Relaxed structures: La4Ag3Cu

Films of La4Ag3Cu with (110) faces were cut to different thicknesses. Each has the bulk's composition, and bare surfaces. The in-plane lattice was held at the bulk's, and all atoms relaxed.

La4Ag3Cu (P4/mmm), relaxed in PBEsol:
{"group": "P4/mmm", "cell": {"a": 3.695, "c": 14.946}, "sites": [["Ag", "1d", 0.5, 0.5, 0.5], ["Ag", "2h", 0.5, 0.5, 0.2431], ["Cu", "1c", 0.5, 0.5, 0], ["La", "2g", 0, 0, 0.1128], ["La", "2g", 0, 0, 0.3719]]}

The (110) surface of La4Ag3Cu (P4/mmm), 5.2 Å film, relaxed in r2SCAN:
16
Lattice="15.1822 0 0 0 5.3189 0 0 0 15.6142" pbc="T T F"
La 1.773 2.659 6.436
La 5.679 2.659 6.357
La 9.503 2.659 6.357
La 13.409 2.659 6.436
Cu 0 0 6.947
Ag 3.787 0 6.869
Ag 7.591 0 6.853
Ag 11.395 0 6.869
Cu 0 2.659 8.667
Ag 3.787 2.659 8.746
Ag 11.395 2.659 8.746
Ag 7.591 2.659 8.762
La 1.773 0 9.178
La 13.409 0 9.178
La 5.679 0 9.257
La 9.503 0 9.257

The (110) surface of La4Ag3Cu (P4/mmm), 5.2 Å film, relaxed in PBEsol:
16
Lattice="14.9465 0 0 0 5.2254 0 0 0 15.6142" pbc="T T F"
La 5.579 2.613 6.342
La 9.367 2.613 6.342
La 1.749 2.613 6.417
La 13.198 2.613 6.417
Ag 3.721 0 6.895
Ag 7.473 0 6.899
Ag 11.225 0 6.895
Cu 0 0 6.971
Cu 0 2.613 8.643
Ag 3.721 2.613 8.719
Ag 7.473 2.613 8.715
Ag 11.225 2.613 8.719
La 1.749 0 9.197
La 13.198 0 9.197
La 5.579 0 9.272
La 9.367 0 9.272

The (110) surface of La4Ag3Cu (P4/mmm), 7.8 Å film, relaxed in r2SCAN:
24
Lattice="15.1822 0 0 0 5.3189 0 0 0 18.2285" pbc="T T F"
La 5.68 2.659 6.388
La 9.502 2.659 6.388
La 1.775 2.659 6.524
La 13.407 2.659 6.524
Ag 7.591 0 6.635
Ag 3.751 0 6.658
Ag 11.431 0 6.658
Cu 0 0 6.784
La 1.767 0 9.114
La 5.677 0 9.114
La 9.505 0 9.114
La 13.415 0 9.114
Cu 0 2.659 9.114
Ag 3.816 2.659 9.114
Ag 7.591 2.659 9.114
Ag 11.366 2.659 9.114
Cu 0 0 11.444
Ag 3.751 0 11.571
Ag 7.591 0 11.593
Ag 11.431 0 11.571
La 1.775 2.659 11.705
La 13.407 2.659 11.705
La 5.68 2.659 11.841
La 9.502 2.659 11.841

The (110) surface of La4Ag3Cu (P4/mmm), 7.8 Å film, relaxed in PBEsol:
24
Lattice="14.9465 0 0 0 5.2254 0 0 0 18.2285" pbc="T T F"
La 5.585 2.613 6.414
La 9.362 2.613 6.414
La 1.743 2.613 6.54
La 13.203 2.613 6.54
Ag 3.688 0 6.694
Ag 7.473 0 6.673
Ag 11.259 0 6.694
Cu 0 0 6.807
La 1.741 0 9.114
La 5.589 0 9.114
La 9.357 0 9.114
La 13.206 0 9.114
Cu 0 2.613 9.114
Ag 3.75 2.613 9.114
Ag 7.473 2.613 9.114
Ag 11.197 2.613 9.114
Cu 0 0 11.422
Ag 3.688 0 11.534
Ag 11.259 0 11.534
Ag 7.473 0 11.556
La 1.743 2.613 11.689
La 13.203 2.613 11.689
La 5.585 2.613 11.815
La 9.362 2.613 11.815

The (110) surface of La4Ag3Cu (P4/mmm), 10.5 Å film, relaxed in r2SCAN:
32
Lattice="15.1822 0 0 0 5.3189 0 0 0 20.8427" pbc="T T F"
La 5.668 2.659 6.264
La 9.514 2.659 6.264
La 1.754 2.659 6.431
La 13.428 2.659 6.431
Ag 7.591 0 6.717
Ag 3.737 0 6.822
Ag 11.445 0 6.822
Cu 0 0 6.916
Ag 7.591 2.659 8.714
Cu 0 2.659 8.766
Ag 3.799 2.659 8.78
Ag 11.384 2.659 8.78
La 1.751 0 9.307
La 5.701 0 9.257
La 9.481 0 9.257
La 13.431 0 9.307
La 1.751 2.659 11.536
La 13.431 2.659 11.536
La 5.701 2.659 11.586
La 9.481 2.659 11.586
Cu 0 0 12.076
Ag 3.799 0 12.063
Ag 7.591 0 12.129
Ag 11.384 0 12.063
Cu 0 2.659 13.927
Ag 3.737 2.659 14.021
Ag 11.445 2.659 14.021
Ag 7.591 2.659 14.126
La 1.754 0 14.412
La 13.428 0 14.412
La 5.668 0 14.579
La 9.514 0 14.579

The (110) surface of La4Ag3Cu (P4/mmm), 10.5 Å film, relaxed in PBEsol:
32
Lattice="14.9465 0 0 0 5.2254 0 0 0 20.8427" pbc="T T F"
La 5.576 2.613 6.326
La 9.371 2.613 6.326
La 1.729 2.613 6.479
La 13.218 2.613 6.479
Ag 7.473 0 6.816
Ag 3.673 0 6.921
Ag 11.273 0 6.921
Cu 0 0 6.984
Ag 7.473 2.613 8.717
Cu 0 2.613 8.776
Ag 3.731 2.613 8.789
Ag 11.216 2.613 8.789
La 5.614 0 9.335
La 9.332 0 9.335
La 1.713 0 9.375
La 13.233 0 9.375
La 1.713 2.613 11.468
La 5.614 2.613 11.508
La 9.332 2.613 11.508
La 13.233 2.613 11.468
Cu 0 0 12.067
Ag 3.731 0 12.054
Ag 7.473 0 12.126
Ag 11.216 0 12.054
Cu 0 2.613 13.859
Ag 3.673 2.613 13.922
Ag 11.273 2.613 13.922
Ag 7.473 2.613 14.027
La 1.729 0 14.363
La 13.218 0 14.363
La 5.576 0 14.517
La 9.371 0 14.517

The (110) surface of La4Ag3Cu (P4/mmm), 13.1 Å film, relaxed in r2SCAN:
40
Lattice="15.1822 0 0 0 5.3189 0 0 0 23.457" pbc="T T F"
La 5.666 2.659 6.277
La 9.517 2.659 6.277
La 1.778 2.659 6.414
La 13.405 2.659 6.414
Ag 3.733 0 6.705
Ag 7.591 0 6.653
Ag 11.449 0 6.705
Cu 0 0 6.851
Cu 0 2.659 8.788
Ag 7.591 2.659 8.827
Ag 3.77 2.659 8.871
Ag 11.412 2.659 8.871
La 5.677 0 9.146
La 9.505 0 9.146
La 1.776 0 9.198
La 13.406 0 9.198
Cu 0 0 11.728
Ag 3.738 0 11.728
Ag 7.591 0 11.728
Ag 11.444 0 11.728
La 1.627 2.659 11.728
La 5.66 2.659 11.728
La 9.522 2.659 11.728
La 13.555 2.659 11.728
La 1.776 0 14.259
La 5.677 0 14.311
La 9.505 0 14.311
La 13.406 0 14.259
Ag 3.77 2.659 14.586
Ag 7.591 2.659 14.63
Ag 11.412 2.659 14.586
Cu 0 2.659 14.669
Cu 0 0 16.606
Ag 3.733 0 16.752
Ag 7.591 0 16.804
Ag 11.449 0 16.752
La 1.778 2.659 17.043
La 13.405 2.659 17.043
La 5.666 2.659 17.18
La 9.517 2.659 17.18

The (110) surface of La4Ag3Cu (P4/mmm), 13.1 Å film, relaxed in PBEsol:
40
Lattice="14.9465 0 0 0 5.2254 0 0 0 23.457" pbc="T T F"
La 5.575 2.613 6.36
La 9.372 2.613 6.36
La 1.758 2.613 6.461
La 13.188 2.613 6.461
Ag 3.677 0 6.798
Ag 7.473 0 6.762
Ag 11.27 0 6.798
Cu 0 0 6.918
Cu 0 2.613 8.811
Ag 3.693 2.613 8.906
Ag 7.473 2.613 8.869
Ag 11.253 2.613 8.906
La 1.746 0 9.239
La 5.584 0 9.22
La 9.362 0 9.22
La 13.2 0 9.239
Cu 0 0 11.728
Ag 3.648 0 11.728
Ag 7.473 0 11.728
Ag 11.298 0 11.728
La 1.569 2.613 11.728
La 5.56 2.613 11.728
La 9.386 2.613 11.728
La 13.378 2.613 11.728
La 1.746 0 14.218
La 5.584 0 14.237
La 9.362 0 14.237
La 13.2 0 14.218
Cu 0 2.613 14.646
Ag 3.693 2.613 14.551
Ag 7.473 2.613 14.588
Ag 11.253 2.613 14.551
Cu 0 0 16.539
Ag 3.677 0 16.659
Ag 7.473 0 16.695
Ag 11.27 0 16.659
La 1.758 2.613 16.996
La 13.188 2.613 16.996
La 5.575 2.613 17.097
La 9.372 2.613 17.097
